Cubic CaOsS3 from first principles

This crystal was modelled from CaRuO3 (I4/mcm; itself made from SrRuO3 by substitution) by replacing Ru by Os, then replacing O by S, then relaxing it anew from a structure of space group Pm-3m.

Structure relaxed by PBE in the program VASP. Also run on that structure: TPSS (VASP). Relaxed separately: the machine-learned potential MACE-MPA-0 and BLYP (Quantum ESPRESSO).

Computing times, on virtual CPUs of a shared server
Method | k-points | One run
PBE (VASP) | 8×8×8 | not given
BLYP (Quantum ESPRESSO) | 8×8×8 | 75 s on 2 CPUs
TPSS (VASP) | 8×8×8 | not given
MACE-MPA-0 | n/a | under 1 s on 1 CPU
One run is the wall time to compute the 5-atom cell from scratch, at fixed geometry with those k-points, plus any analysis of its bands, orbitals and charges, which differs between methods.

A machine-learned potential finds that this structure, once disturbed, distorts and gains at least 432 meV per atom. The density of states is a broadened average over interpolated bands, and can be 20% or more from the value at the Fermi level itself. The formation energy's elemental references include the S8 molecule. Bulk CaOsS3 (Pm-3m) was computed with parallel spins. At its relaxed geometry under PBE, the lower of two antiparallel starts ends about 40 meV per magnetic atom higher, and no other order was tried.

Cubic, Pm-3m (No. 221), with a = 4.716 Å
S 3c (0, 1/2, 1/2)
Ca 1a (0, 0, 0)
Os 1b (1/2, 1/2, 1/2)

Method | Formation energy (eV/atom) | Spin moment per atom (μB) | Volume per atom (Å³) | Density of states at E_F (states/eV per atom)
PBE | −0.335 | 0.35 | 20.97 | 0.98
MACE-MPA-0 | −0.396 | n/a | 20.86 | n/a
TPSS | n/a | 0.43 | n/a | 0.79
BLYP | −0.390 | 0.42 | 22.20 | 0.88

It has no band gap in PBE, and the states at the Fermi level are mainly Os d and S p.

At 0 K, BLYP finds it unstable against strain. In PBE another structure, of space group Pnma, lies 418 meV/atom lower.